NaTiNi2F10 (Fdd2)

The starting structure is that of NaTi3F10 (Fdd2), with the Ti on one of its sites replaced by Ni.

VASP relaxed the atoms and the lattice in PBE+U, with PBE PAW potentials (F, Na_pv, Ti_pv, Ni_pv), a 520 eV cutoff, Gaussian smearing of 0.05 eV, U = 6.2 eV on Ni d and 4×4×4 k-points along the computed cell's own vectors. r2SCAN was run once at that geometry, with no U, from the same starting spins. The spins are collinear and spin–orbit coupling is left out, so no moment has an orbital part. An atom's moment is the part within a sphere round it, so the atoms' moments needn't add up to the cell's. In a test, such moments on V to Ni lay typically 0.2 to 0.4 μB from measured ordered moments. In a test, a search of spin orders like the one below ended with antiparallel spins for three in four known antiferromagnets, and with parallel ones for seven in eight ferromagnets.

Computing times, on virtual CPUs of a shared Intel Xeon server
Method | k-points | Work | Runs | Total CPU time
PBE+U (VASP) | 4×4×4 | 1 cell of 28 atoms, relaxed | 12 | 41 h
r2SCAN (VASP) | 4×4×4 | 1 cell of 28 atoms, fixed geometry | 1 | 4.6 h
A total includes any relaxation, mostly from another method's geometry, and further runs for band edges, spin states, other properties or references, whose cells and meshes can differ.

In a metal, r2SCAN tends to overstate moments. The PBE+U formation energy is against the pure elements, each relaxed by the same method but with no U on Ni. It includes the fitted corrections of Wang et al. (2021) that the Materials Project uses: −0.462 eV for each F and −2.541 eV for each Ni. In a test on known compounds, such values lay typically 0.05 eV per atom from measured enthalpies, and over 0.18 in one case of ten. It doesn't show whether the crystal is stable against other compounds.

Net spin moment of the 28-atom cell: PBE+U gives 6.00 μB, r2SCAN gives 6.00 μB
Formation energy: PBE+U gives −2.790 eV/atom
Volume: PBE+U gives 13.70 Å³ per atom

In PBE+U the state given has parallel spins, and no gap or one of under 0.1 eV. Its spins started with sizes of 0.6 μB on Ti and 1 μB on Ni. The crystal was first relaxed from a start with parallel spins, and two other patterns of signs were then tried at that geometry. The first state is the one given. The nearest other had antiparallel spins that cancel, and lay within 1 meV per atom of Ni of it, above or below. So small a difference leaves the true order open. The relaxation kept the symmetry of the atoms and their starting spins. Any distortions of under 0.02 Å were then averaged out.

The crystal is orthorhombic, Fdd2 (No. 43), with a = 13.334 Å, b = 15.703 Å, c = 7.326 Å. These and the sites are of the conventional cell, and the computed one has 28 atoms.

Element | Site | Position | Spin moment in PBE+U (μB) | Spin moment in r2SCAN (μB)
F | 16b | 0.2480, 0.1153, 0.2307 | −0.11 | −0.01
F | 16b | 0.0434, 0.2452, 0.2416 | −0.07 | −0.01
F | 16b | 0.1521, 0.2461, 0.5592 | 0.02 | 0.03
F | 16b | 0.2495, 0.1291, 0.7473 | 0.00 | 0.00
F | 16b | 0.0991, 0.0043, 0.6782 | 0.02 | 0.03
Na | 8a | 0, 0, 0.0062 | 0.00 | 0.00
Ti | 8a | 0, 0, 0.4964 | 0.03 | 0.04
Ni | 16b | 0.0005, 0.2486, 0.4920 | 1.63 | 1.41